Computed properties of ZrTiSi2 (Pmmn)

The starting structure is that of TiSi (Pmm2), with half of the Ti replaced by Zr in one ordered arrangement.

How was it computed?
Structure relaxed by PBE in the program Quantum ESPRESSO. Relaxed separately: the machine-learned potential PET-OMAD-S and LDA (VASP).

Computing times, on virtual CPUs of a shared server
Method | k-points | One run
PBE (Quantum ESPRESSO) | 11×5×8 | 2 min on 8 CPUs
LDA (VASP) | 11×5×8 | not given
r2SCAN (VASP) | 11×5×8 | not given
PET-OMAD-S | n/a | under 1 s on 1 CPU
One run is the wall time to compute the 8-atom cell from scratch, at fixed geometry with those k-points, plus any analysis of its bands, orbitals and charges, which differs between methods.

A machine-learned potential finds that this structure, once disturbed, distorts and gains at least 264 meV per atom. The density of states is a broadened average over interpolated bands, and can be 20% or more from the value at the Fermi level itself.

What does the calculation predict?
Property | PBE | PET-OMAD-S | LDA
Formation energy (eV/atom) | −0.565 | −0.632 | −0.646
Volume per atom (Å³) | 16.70 | 16.22 | 15.89
Density of states at E_F (states/eV per atom) | 0.43 | n/a | 0.39

It has no band gap in PBE, and the states at the Fermi level are mainly Ti d and Zr d.

What is known of its stability?
At 0 K, PET-OMAD-S finds it unstable, with imaginary vibration at the zone centre (down to 78i cm⁻¹).

Where are the atoms?
{"space_group": "Pmmn (No. 59, origin choice 1)", "abc_angstrom": [3.698, 7.516, 4.808], "angles": [90, 90, 90], "sites": [["Si", "4e", 0, 0.2611, 0.3119], ["Ti", "2a", 0, 0, 0.6844], ["Zr", "2b", 0.5, 0, 0.1769]]}